Relaxed structures: ZnSnO3

In ZnSnO3, one Zn atom in 8 was replaced by Fe, Co or As. All runs used one cell of 40 atoms, in which the atoms and the lattice relaxed.

Fe substituting for Zn in ZnSnO3 (R-3), 1 in 8, spin-polarized, relaxed in r2SCAN:
{"group": "R3", "cell": {"a": 10.616, "c": 14.053}, "sites": [["Fe", "3a", 0, 0, 0.8613], ["O", "9b", 0.0036, 0.3507, 0.7483], ["O", "9b", 0.0036, 0.8501, 0.7488], ["O", "9b", 0.0139, 0.8297, 0.0814], ["O", "9b", 0.0172, 0.6804, 0.5855], ["O", "9b", 0.0172, 0.1801, 0.5857], ["O", "9b", 0.1531, 0.0038, 0.2518], ["O", "9b", 0.1622, 0.4819, 0.5847], ["O", "9b", 0.171, 0.6844, 0.0816], ["Sn", "3a", 0, 0, 0.3499], ["Sn", "3a", 0, 0, 0.6499], ["Sn", "9b", 0.1667, 0.3335, 0.9832], ["Sn", "9b", 0.1668, 0.3336, 0.6838], ["Zn", "3a", 0, 0, 0.1341], ["Zn", "9b", 0.0002, 0.5001, 0.8652], ["Zn", "9b", 0.002, 0.5009, 0.1349]]}

Fe substituting for Zn in ZnSnO3 (R-3), 1 in 8, spin-polarized, relaxed in PBEsol:
{"group": "R3", "cell": {"a": 10.629, "c": 14.038}, "sites": [["Fe", "3a", 0, 0, 0.8596], ["O", "9b", 0.0024, 0.8525, 0.7494], ["O", "9b", 0.0031, 0.3503, 0.7488], ["O", "9b", 0.0144, 0.8296, 0.0831], ["O", "9b", 0.0178, 0.6819, 0.5851], ["O", "9b", 0.0179, 0.1825, 0.5841], ["O", "9b", 0.1529, 0.0037, 0.2511], ["O", "9b", 0.1673, 0.487, 0.5853], ["O", "9b", 0.1703, 0.6845, 0.0823], ["Sn", "3a", 0, 0, 0.3505], ["Sn", "3a", 0, 0, 0.6457], ["Sn", "9b", 0.0001, 0.5002, 0.3516], ["Sn", "9b", 0.0002, 0.5003, 0.6494], ["Zn", "3a", 0, 0, 0.1347], ["Zn", "9b", 0.0013, 0.5009, 0.8649], ["Zn", "9b", 0.0019, 0.5013, 0.1348]]}

Fe substituting for Zn in ZnSnO3 (R-3), 1 in 8, spin-polarized, relaxed in r2SCAN+rVV10:
{"group": "R3", "cell": {"a": 10.595, "c": 13.973}, "sites": [["Fe", "3a", 0, 0, 0.8614], ["O", "9b", 0.0034, 0.8501, 0.7491], ["O", "9b", 0.0035, 0.3508, 0.7485], ["O", "9b", 0.0142, 0.8299, 0.0817], ["O", "9b", 0.0173, 0.1803, 0.5854], ["O", "9b", 0.0173, 0.6806, 0.5852], ["O", "9b", 0.1528, 0.0036, 0.2515], ["O", "9b", 0.1624, 0.4818, 0.5844], ["O", "9b", 0.1709, 0.6845, 0.0819], ["Sn", "3a", 0, 0, 0.3503], ["Sn", "3a", 0, 0, 0.6495], ["Sn", "9b", 0.1667, 0.3336, 0.9827], ["Sn", "9b", 0.1668, 0.3336, 0.6842], ["Zn", "3a", 0, 0, 0.1343], ["Zn", "9b", 0.0002, 0.5, 0.8651], ["Zn", "9b", 0.0021, 0.501, 0.135]]}

Co substituting for Zn in ZnSnO3 (R-3), 1 in 8, spin-polarized, relaxed in r2SCAN:
{"group": "R3", "cell": {"a": 10.599, "c": 14.052}, "sites": [["Co", "3a", 0, 0, 0.8611], ["O", "9b", 0.0035, 0.3506, 0.7483], ["O", "9b", 0.0041, 0.8514, 0.7488], ["O", "9b", 0.0137, 0.8295, 0.0818], ["O", "9b", 0.0171, 0.1803, 0.5853], ["O", "9b", 0.0172, 0.6807, 0.5855], ["O", "9b", 0.1531, 0.0039, 0.2518], ["O", "9b", 0.1632, 0.4828, 0.5854], ["O", "9b", 0.1703, 0.6839, 0.0814], ["Sn", "3a", 0, 0, 0.3502], ["Sn", "3a", 0, 0, 0.6488], ["Sn", "9b", 0.0002, 0.5002, 0.6496], ["Sn", "9b", 0.1665, 0.3335, 0.6838], ["Zn", "3a", 0, 0, 0.135], ["Zn", "9b", 0.0001, 0.5001, 0.1354], ["Zn", "9b", 0.0005, 0.5002, 0.8646]]}

Co substituting for Zn in ZnSnO3 (R-3), 1 in 8, spin-polarized, relaxed in PBEsol:
{"group": "R3", "cell": {"a": 10.614, "c": 14.009}, "sites": [["Co", "3a", 0, 0, 0.86], ["O", "9b", 0.0029, 0.3506, 0.7488], ["O", "9b", 0.0036, 0.8524, 0.75], ["O", "9b", 0.0145, 0.8298, 0.0828], ["O", "9b", 0.0174, 0.6819, 0.5849], ["O", "9b", 0.0174, 0.1814, 0.5846], ["O", "9b", 0.1527, 0.0037, 0.2509], ["O", "9b", 0.1661, 0.4852, 0.5849], ["O", "9b", 0.1698, 0.6841, 0.082], ["Sn", "3a", 0, 0, 0.3506], ["Sn", "3a", 0, 0, 0.6477], ["Sn", "9b", 0.0005, 0.5005, 0.6488], ["Sn", "9b", 0.1666, 0.3335, 0.6847], ["Zn", "3a", 0, 0, 0.1345], ["Zn", "9b", 0.0003, 0.5004, 0.1352], ["Zn", "9b", 0.0007, 0.5003, 0.8647]]}

Co substituting for Zn in ZnSnO3 (R-3), 1 in 8, spin-polarized, relaxed in r2SCAN+rVV10:
{"group": "R3", "cell": {"a": 10.578, "c": 13.973}, "sites": [["Co", "3a", 0, 0, 0.861], ["O", "9b", 0.0033, 0.3507, 0.7486], ["O", "9b", 0.0039, 0.8515, 0.7491], ["O", "9b", 0.014, 0.8297, 0.082], ["O", "9b", 0.0172, 0.1806, 0.585], ["O", "9b", 0.0173, 0.681, 0.5852], ["O", "9b", 0.1528, 0.0037, 0.2515], ["O", "9b", 0.1634, 0.4827, 0.5851], ["O", "9b", 0.1701, 0.684, 0.0817], ["Sn", "3a", 0, 0, 0.3506], ["Sn", "3a", 0, 0, 0.6483], ["Sn", "9b", 0.0002, 0.5002, 0.6491], ["Sn", "9b", 0.1665, 0.3335, 0.6843], ["Zn", "3a", 0, 0, 0.1351], ["Zn", "9b", 0.0001, 0.5001, 0.1355], ["Zn", "9b", 0.0004, 0.5002, 0.8645]]}

As substituting for Zn in ZnSnO3 (R-3), 1 in 8, relaxed in r2SCAN:
{"group": "R3", "cell": {"a": 10.665, "c": 14.323}, "sites": [["As", "3a", 0, 0, 0.869], ["O", "9b", 0.0066, 0.3251, 0.0794], ["O", "9b", 0.0144, 0.8283, 0.0846], ["O", "9b", 0.0204, 0.6751, 0.5846], ["O", "9b", 0.0238, 0.1885, 0.5808], ["O", "9b", 0.155, 0.003, 0.2543], ["O", "9b", 0.1639, 0.1532, 0.7358], ["O", "9b", 0.1654, 0.0097, 0.9273], ["O", "9b", 0.1758, 0.6882, 0.0831], ["Sn", "3a", 0, 0, 0.3482], ["Sn", "3a", 0, 0, 0.6439], ["Sn", "9b", 0.0011, 0.5059, 0.35], ["Sn", "9b", 0.1662, 0.3348, 0.9886], ["Zn", "3a", 0, 0, 0.1343], ["Zn", "9b", 0.0013, 0.5044, 0.8692], ["Zn", "9b", 0.0101, 0.5039, 0.1306]]}

As substituting for Zn in ZnSnO3 (R-3), 1 in 8, relaxed in PBEsol:
{"group": "R3", "cell": {"a": 10.691, "c": 14.145}, "sites": [["As", "3a", 0, 0, 0.8574], ["O", "9b", 0.0047, 0.3505, 0.7485], ["O", "9b", 0.0141, 0.83, 0.0829], ["O", "9b", 0.0187, 0.6809, 0.5856], ["O", "9b", 0.0192, 0.1847, 0.5832], ["O", "9b", 0.1525, 0.1492, 0.7454], ["O", "9b", 0.1527, 0.0034, 0.2523], ["O", "9b", 0.1632, 0.4841, 0.586], ["O", "9b", 0.1721, 0.6858, 0.0837], ["Sn", "3a", 0, 0, 0.3503], ["Sn", "3a", 0, 0, 0.6407], ["Sn", "9b", 0.0004, 0.5013, 0.3519], ["Sn", "9b", 0.167, 0.8319, 0.985], ["Zn", "3a", 0, 0, 0.1356], ["Zn", "9b", 0.003, 0.5029, 0.8666], ["Zn", "9b", 0.0078, 0.5024, 0.1341]]}

As substituting for Zn in ZnSnO3 (R-3), 1 in 8, relaxed in r2SCAN+rVV10:
{"group": "R3", "cell": {"a": 10.642, "c": 14.219}, "sites": [["As", "3a", 0, 0, 0.8675], ["O", "9b", 0.0074, 0.3255, 0.0802], ["O", "9b", 0.0147, 0.8288, 0.0846], ["O", "9b", 0.0207, 0.6759, 0.5841], ["O", "9b", 0.0235, 0.1885, 0.581], ["O", "9b", 0.1543, 0.0028, 0.2538], ["O", "9b", 0.1632, 0.1527, 0.7365], ["O", "9b", 0.1671, 0.0103, 0.9262], ["O", "9b", 0.1753, 0.6882, 0.0836], ["Sn", "3a", 0, 0, 0.3491], ["Sn", "3a", 0, 0, 0.643], ["Sn", "9b", 0.001, 0.5055, 0.3508], ["Sn", "9b", 0.1663, 0.3349, 0.9877], ["Zn", "3a", 0, 0, 0.1351], ["Zn", "9b", 0.0013, 0.5041, 0.8685], ["Zn", "9b", 0.0094, 0.5037, 0.1315]]}
